Relaxed structures: Ge2N2O

In Ge2N2O, one Ge atom in 12 was replaced by Li or Cd. All runs used one cell of 30 atoms, in which the atoms and the lattice relaxed.

Li substituting for Ge in Ge2N2O (Cm), 1 in 12, spin-polarized, relaxed in HSE06:
30
Lattice="4.7007 2.9129 5.182 -4.7216 2.9342 5.1885 0.0102 -5.804 5.1614" pbc="T T T"
O 0.013 -1.291 3.009
N -2.016 0.733 3.425
N 2.04 0.731 3.399
Ge 1.658 0.864 5.178
Ge -1.624 0.95 5.2
O -0.002 -4.496 5.538
O 0.027 1.458 5.497
N 1.796 -0.796 5.92
N -1.904 -0.681 6.046
N 2.721 2.139 5.973
N -2.719 2.176 6.01
Ge 1.645 -0.909 7.726
Ge -3.035 2.043 7.812
Ge 3.08 2.058 7.761
Ge -1.646 -0.83 7.867
O -0.001 4.506 8.104
O 0.005 -1.292 8.219
N 2.07 0.71 8.517
N -2.67 -2.163 8.599
N 2.685 -2.173 8.554
N -2.026 0.769 8.625
Ge 3.066 -2.064 10.328
Ge -3.053 -1.999 10.381
Ge -1.646 0.962 10.426
Li 1.465 0.973 10.371
O -0.124 1.435 10.946
N -2.057 -0.703 11.165
N 2.072 -0.749 11.174
Ge -1.658 -0.849 12.922
Ge 1.673 -0.853 12.977

Li substituting for Ge in Ge2N2O (Cm), 1 in 12, spin-polarized, relaxed in PBEsol:
30
Lattice="4.703 2.9617 5.1592 -4.7051 2.8953 5.1981 -0.0617 -5.7993 5.1465" pbc="T T T"
O 0.019 -1.337 3.047
N -1.975 0.74 3.39
N 2.021 0.77 3.369
Ge -1.604 0.93 5.184
Ge 1.657 0.922 5.153
O 0.031 1.519 5.526
O -0.087 -4.445 5.565
N 1.816 -0.75 5.899
N 2.767 2.163 5.941
N -1.984 -0.665 6.015
N -2.731 2.147 5.992
Ge 1.608 -0.839 7.726
Ge -1.672 -0.856 7.807
Ge -3.035 2.03 7.8
Ge 3.07 2.064 7.755
O -0.022 -1.367 8.174
O 0.028 4.471 8.162
N 2.648 -2.13 8.523
N 1.993 0.779 8.495
N -2.746 -2.155 8.562
N -1.968 0.771 8.597
Ge -3.143 -2.024 10.344
Ge 2.974 -1.984 10.314
Li 1.448 1.073 10.329
Ge -1.704 0.889 10.41
N -2.115 -0.75 11.143
N 1.982 -0.664 11.107
O -0.17 1.236 11.113
Ge -1.691 -0.854 12.909
Ge 1.607 -0.801 12.889

Li substituting for Ge in Ge2N2O (Cm), 1 in 12, spin-polarized, relaxed in r2SCAN:
30
Lattice="4.6816 2.9043 5.1706 -4.7055 2.9233 5.1812 0.0065 -5.7831 5.1513" pbc="T T T"
O 0.013 -1.33 3.032
N -1.981 0.739 3.407
N 2.002 0.74 3.38
Ge -1.615 0.944 5.19
Ge 1.643 0.869 5.166
O 0.025 1.49 5.515
O -0.006 -4.44 5.557
N 1.759 -0.803 5.895
N -1.881 -0.693 6.022
N 2.74 2.122 5.951
N -2.736 2.158 5.99
Ge 1.627 -0.903 7.71
Ge 3.071 2.039 7.748
Ge -1.638 -0.833 7.842
Ge -3.032 2.031 7.796
O -0.002 4.452 8.115
O 0 -1.336 8.219
N 2.694 -2.154 8.53
N 2.028 0.718 8.496
N -2.695 -2.143 8.571
N -1.98 0.78 8.598
Ge 3.051 -2.041 10.311
Li 1.449 0.98 10.346
Ge -3.054 -1.987 10.358
Ge -1.637 0.965 10.406
O -0.129 1.464 10.971
N -2.022 -0.709 11.132
N 2.031 -0.739 11.137
Ge 1.658 -0.851 12.94
Ge -1.65 -0.848 12.898

Cd substituting for Ge in Ge2N2O (Cm), 1 in 12, spin-polarized, relaxed in HSE06:
30
Lattice="4.7649 2.9267 5.1865 -4.7933 2.9354 5.2067 -0.0063 -5.807 5.1659" pbc="T T T"
O 0.058 -1.273 2.951
N 2.121 0.705 3.411
N -2.053 0.663 3.474
Ge 1.642 0.88 5.174
Ge -1.572 0.894 5.263
O 0.049 1.589 5.385
O 0.011 -4.566 5.482
N 1.63 -0.798 5.927
N 2.77 2.122 5.963
N -2.695 2.172 6.011
N -1.756 -0.673 6.094
Ge 1.611 -0.944 7.74
Ge 3.192 2.07 7.735
Ge -3.048 2.038 7.796
Ge -1.626 -0.827 7.855
O 0.019 4.547 8.086
O 0.022 -1.158 8.438
N 2.151 0.7 8.429
N -2.663 -2.187 8.596
N 2.692 -2.193 8.552
N -2.099 0.751 8.66
Ge 3.129 -2.094 10.314
Ge -3.082 -2.036 10.374
Cd 1.364 1.176 10.394
Ge -1.9 0.96 10.457
O -0.474 1.624 11.118
N 2.09 -0.833 11.218
N -2.15 -0.709 11.199
Ge -1.685 -0.867 12.947
Ge 1.721 -0.892 13.045

Cd substituting for Ge in Ge2N2O (Cm), 1 in 12, spin-polarized, relaxed in PBEsol:
30
Lattice="4.7029 2.9193 5.1525 -4.7837 2.9212 5.2251 -0.0386 -5.7916 5.1615" pbc="T T T"
O 0.044 -1.354 3.003
N 2.036 0.732 3.376
N -2.003 0.686 3.452
Ge -1.602 0.918 5.242
Ge 1.604 0.91 5.154
O -0.015 -4.452 5.546
O 0.015 1.612 5.471
N 1.613 -0.795 5.887
N 2.777 2.128 5.921
N -2.753 2.153 6.004
N -1.783 -0.691 6.065
Ge 1.571 -0.897 7.733
Ge 3.099 2.016 7.737
Ge -3.086 2.027 7.801
Ge -1.654 -0.856 7.859
O -0.022 4.471 8.204
O -0.022 -1.321 8.375
N 1.975 0.747 8.374
N 2.672 -2.16 8.514
N -2.754 -2.167 8.574
N -2.045 0.767 8.637
Ge 3.037 -2.016 10.302
Cd 1.298 1.067 10.327
Ge -3.139 -2.02 10.365
Ge -1.894 0.947 10.45
N 1.888 -0.874 11.154
N -2.111 -0.73 11.173
O -0.472 1.664 11.158
Ge -1.723 -0.864 12.956
Ge 1.62 -0.901 12.963

Cd substituting for Ge in Ge2N2O (Cm), 1 in 12, spin-polarized, relaxed in r2SCAN:
30
Lattice="4.7349 2.9065 5.156 -4.7959 2.9183 5.2044 -0.0196 -5.7756 5.1526" pbc="T T T"
O 0.057 -1.323 2.974
N 2.07 0.713 3.384
N -2.019 0.671 3.452
Ge -1.584 0.889 5.247
Ge 1.613 0.885 5.154
O 0.028 1.605 5.416
O 0.005 -4.489 5.509
N 1.591 -0.805 5.892
N 2.772 2.11 5.927
N -2.736 2.144 5.989
N -1.758 -0.695 6.063
Ge 1.58 -0.938 7.715
Ge 3.165 2.031 7.711
Ge -1.639 -0.842 7.832
Ge -3.071 2.016 7.779
O -0.003 4.47 8.11
O -0.002 -1.229 8.414
N 2.073 0.71 8.38
N 2.69 -2.172 8.514
N -2.718 -2.165 8.565
N -2.064 0.759 8.629
Ge 3.098 -2.053 10.283
Ge -3.109 -2.02 10.349
Cd 1.293 1.162 10.317
Ge -1.903 0.964 10.435
O -0.501 1.676 11.126
N 1.995 -0.837 11.153
N -2.125 -0.715 11.16
Ge -1.704 -0.87 12.921
Ge 1.672 -0.897 12.982
